Relaxed structures: TiO2

In TiO2, one Ti atom in 8 was replaced by Pd, In or Sb. All runs used one cell of 24 atoms, in which the atoms and the lattice relaxed.

Pd substituting for Ti in TiO2 (P21/c), 1 in 8, relaxed in r2SCAN:
24
Lattice="4.047 -0.0304 5.1302 -4.8999 4.8679 -0.0548 -4.7914 -4.7607 -0.0816" pbc="T T T"
O -4.608 -1.08 0.159
O -4.72 3.765 0.16
O -2.847 -3.318 0.628
O -2.864 1.547 0.639
Ti -6.02 -2.144 0.945
Ti -1.311 -2.162 1.055
Ti -3.98 0.298 1.386
Pd 0.932 0.049 1.729
O -7.124 -0.882 1.771
O -2.409 -0.884 1.816
O -0.629 1.214 2.245
O -5.458 1.271 2.169
O -4.988 -1.175 2.719
O -0.171 -1.249 2.768
O -3.236 0.95 3.172
O 1.632 0.927 3.299
Ti -1.69 -0.181 3.59
Ti -6.438 -0.148 3.573
Ti 0.517 -2.695 4.018
Ti 0.426 2.217 4.004
O -2.826 -1.405 4.349
O -2.868 3.358 4.364
O -1.098 -3.471 4.651
O -1.054 1.253 4.77

Pd substituting for Ti in TiO2 (P21/c), 1 in 8, relaxed in PBEsol:
24
Lattice="4.0067 -0.0413 5.0477 -4.8787 4.8826 -0.0424 -4.7647 -4.769 -0.0535" pbc="T T T"
O -4.57 -1.069 0.121
O -4.68 3.787 0.135
O -2.847 -3.296 0.67
O -2.862 1.591 0.676
Ti -1.301 -2.159 1.046
Ti -5.972 -2.136 0.961
Ti -3.975 0.315 1.377
O -7.077 -0.841 1.744
Pd 0.921 0.051 1.702
O -2.396 -0.85 1.766
O -5.454 1.276 2.217
O -0.638 1.207 2.265
O -0.177 -1.28 2.683
O -4.968 -1.195 2.652
O -3.245 0.914 3.175
O 1.597 0.892 3.295
Ti -6.414 -0.148 3.549
Ti -1.684 -0.199 3.552
Ti 0.389 2.208 3.948
Ti 0.479 -2.72 3.963
O -2.822 -1.444 4.274
O -2.859 3.327 4.278
O -1.129 -3.489 4.646
O -1.08 1.242 4.769

In substituting for Ti in TiO2 (P21/c), 1 in 8, spin-polarized, relaxed in r2SCAN:
24
Lattice="4.0224 0.031 5.0481 -4.858 4.8804 -0.0039 -4.8983 -4.9197 -0.0332" pbc="T T T"
O -4.706 3.592 0.092
O -4.656 -1.225 0.187
O -2.849 -3.243 0.659
O -2.888 1.588 0.751
Ti -6.208 2.66 1.016
Ti -6.109 -2.243 1.055
Ti -4.058 0.237 1.411
In 0.832 0.153 1.48
O -2.424 -0.83 1.738
O -7.166 -0.96 1.798
O -5.53 1.227 2.267
O -0.735 1.34 2.401
O -0.29 -1.296 2.74
O -4.969 -1.241 2.693
O -3.315 0.889 3.237
O 1.624 0.932 3.367
Ti -6.521 -0.268 3.571
Ti -1.73 -0.249 3.603
Ti 0.392 -2.682 3.941
Ti 0.418 2.216 3.983
O -2.878 3.367 4.247
O -2.88 -1.531 4.299
O -1.096 -3.681 4.755
O -1.065 1.146 4.842

In substituting for Ti in TiO2 (P21/c), 1 in 8, spin-polarized, relaxed in PBEsol:
24
Lattice="3.9925 0.0232 5.0023 -4.8402 4.8806 0.0033 -4.8725 -4.9122 -0.0169" pbc="T T T"
O -4.677 3.602 0.077
O -4.623 -1.207 0.167
O -2.843 -3.216 0.677
O -2.885 1.608 0.778
Ti -6.171 2.668 1.02
Ti -6.067 -2.232 1.067
Ti -4.036 0.247 1.412
In 0.82 0.162 1.469
O -2.412 -0.819 1.721
O -7.126 -0.93 1.779
O -5.517 1.225 2.29
O -0.758 1.328 2.41
O -4.949 -1.261 2.656
O -0.293 -1.311 2.694
O -3.315 0.861 3.245
O 1.605 0.914 3.362
Ti -6.496 -0.269 3.557
Ti -1.723 -0.258 3.581
Ti 0.377 -2.69 3.909
Ti 0.398 2.201 3.955
O -2.871 3.345 4.196
O -2.873 -1.551 4.264
O -1.119 -3.67 4.746
O -1.09 1.152 4.834

Sb substituting for Ti in TiO2 (P21/c), 1 in 8, relaxed in r2SCAN:
24
Lattice="3.9938 0.0054 5.0305 -4.8579 4.8918 -0.0016 -4.8497 -4.8835 -0.0189" pbc="T T T"
O -4.634 -1.187 0.169
O -4.657 3.684 0.167
O -2.86 -3.307 0.677
O -2.874 1.588 0.738
Ti -6.097 -2.187 1.026
Ti -6.183 2.683 1.051
Ti -4.027 0.263 1.419
Sb 0.836 0.185 1.515
O -7.216 -0.88 1.786
O -2.414 -0.86 1.765
O -5.51 1.276 2.306
O -0.681 1.28 2.334
O -5.018 -1.233 2.683
O -0.201 -1.229 2.684
O -3.306 0.879 3.235
O 1.583 0.902 3.266
Ti -6.49 -0.254 3.578
Ti -1.74 -0.24 3.585
Ti 0.43 -2.685 3.924
Ti 0.409 2.203 3.993
O -2.877 -1.538 4.306
O -2.856 3.334 4.271
O -1.092 -3.694 4.803
O -1.09 1.182 4.839

Sb substituting for Ti in TiO2 (P21/c), 1 in 8, relaxed in PBEsol:
24
Lattice="3.9728 0.0073 4.9891 -4.8423 4.8934 0.0082 -4.8395 -4.8906 -0.0085" pbc="T T T"
O -4.645 3.664 0.137
O -4.617 -1.188 0.154
O -2.855 -3.269 0.69
O -2.873 1.609 0.763
Ti -6.073 -2.188 1.036
Ti -6.159 2.691 1.053
Ti -4.022 0.265 1.418
Sb 0.828 0.195 1.499
O -2.403 -0.834 1.737
O -7.172 -0.866 1.774
O -5.504 1.275 2.321
O -0.705 1.296 2.364
O -4.99 -1.24 2.647
O -0.225 -1.251 2.652
O -3.312 0.856 3.242
O 1.574 0.89 3.272
Ti -6.471 -0.266 3.563
Ti -1.741 -0.254 3.569
Ti 0.416 -2.692 3.895
Ti 0.39 2.197 3.969
O -2.859 3.325 4.22
O -2.876 -1.561 4.268
O -1.109 -3.701 4.789
O -1.105 1.171 4.836
